Computed properties of HfZr3Pd8 (Immm)

This crystal was derived from TiPd2 (I4/mmm) by replacing Ti by Hf, then replacing 75% of the Hf by Zr in an ordered pattern.

The geometry is from r2SCAN (500 eV cutoff) under symmetry constraints. Values from PBEsol and the machine-learned potential PET-MAD-S 1.6 follow a separate relaxation.

Computing times, on virtual CPUs of a shared AMD EPYC server
Method | k-points | One run
r2SCAN | 7×7×7 | 2.1 min on 1 CPU
PBEsol | 7×7×7 | 97 s on 1 CPU
PET-MAD-S 1.6 | n/a | under 1 s on 1 CPU
One run is the wall time to compute the 12-atom cell from scratch, at fixed geometry with those k-points, plus any analysis of its bands, orbitals and charges, which differs between methods.

The density of states is a broadened average over interpolated bands, and can be 20% or more from the value at the Fermi level itself.

data_HfZr3Pd8
_symmetry_space_group_name_H-M 'Immm'
_symmetry_Int_Tables_number 71
_cell_length_a 4.857
_cell_length_b 8.694
_cell_length_c 9.709
_cell_angle_alpha 90
_cell_angle_beta 90
_cell_angle_gamma 90
loop_
_atom_site_label
_atom_site_fract_x
_atom_site_fract_y
_atom_site_fract_z
Zr1 0 0 0.2507
Zr2 0.5 0 0
Hf1 0 0.5 0
Pd1 0 0.3381 0.2486
Pd2 0 0.1628 0
Pd3 0 0.1621 0.5

Property | r2SCAN | PBEsol | PET-MAD-S 1.6
Formation energy (eV/atom) | −0.803 | −0.779 | −0.795
Volume per atom (Å³) | 17.08 | 16.68 | 17.05
Bulk modulus (GPa) | n/a | n/a | 147
Density of states within 0.4 eV of E_F (states/eV per atom) | 0.51 | 0.56 | n/a

It has no band gap in r2SCAN.

At 0 K, r2SCAN finds no imaginary vibration at the zone centre, though PBEsol finds almost no stiffness against one strain.